Relaxed structures: InAlAsSb

One point defect at a time was put into InAlAsSb: Sb-on-Al antisite; As-on-In antisite. The perfect cell has 32 atoms. Its lattice was held, and the atoms relaxed.

A neutral Sb-on-Al antisite in InAlAsSb (Pmm2), 32-atom cell, relaxed in PBE (VASP):
{"group": "Fmm2", "cell": {"a": 17.404, "b": 17.592, "c": 12.397}, "sites": [["Al", "4a", 0, 0, 0.4959], ["Al", "8b", 0.25, 0.25, 0.4907], ["Al", "8c", 0, 0.2473, 0.492], ["Al", "8d", 0.2381, 0, 0.4915], ["As", "8d", 0.1183, 0, 0.3841], ["As", "8d", 0.1474, 0, 0.8779], ["As", "16e", 0.125, 0.2491, 0.3856], ["In", "16e", 0.1269, 0.1244, 0.2602], ["In", "16e", 0.1288, 0.1261, 0.76], ["Sb", "4a", 0, 0, 0.9751], ["Sb", "8c", 0, 0.1243, 0.6215], ["Sb", "8c", 0, 0.1292, 0.1199], ["Sb", "16e", 0.2496, 0.1254, 0.1127]]}

A neutral As-on-In antisite in InAlAsSb (Pmm2), 32-atom cell, relaxed in PBE (VASP):
{"group": "Fmm2", "cell": {"a": 17.404, "b": 17.592, "c": 12.397}, "sites": [["Al", "16e", 0.1235, 0.1254, 0.2413], ["Al", "16e", 0.125, 0.1255, 0.7407], ["As", "4a", 0, 0, 0.5118], ["As", "8c", 0, 0.1241, 0.1332], ["As", "8c", 0, 0.1279, 0.6336], ["As", "16e", 0.2494, 0.1244, 0.1357], ["In", "4a", 0, 0, 0.0068], ["In", "8b", 0.25, 0.25, 0.0107], ["In", "8c", 0, 0.2484, 0.0079], ["In", "8d", 0.2475, 0, 0.5091], ["Sb", "8d", 0.12, 0, 0.3662], ["Sb", "8d", 0.1266, 0, 0.8641], ["Sb", "16e", 0.1255, 0.2499, 0.8651]]}
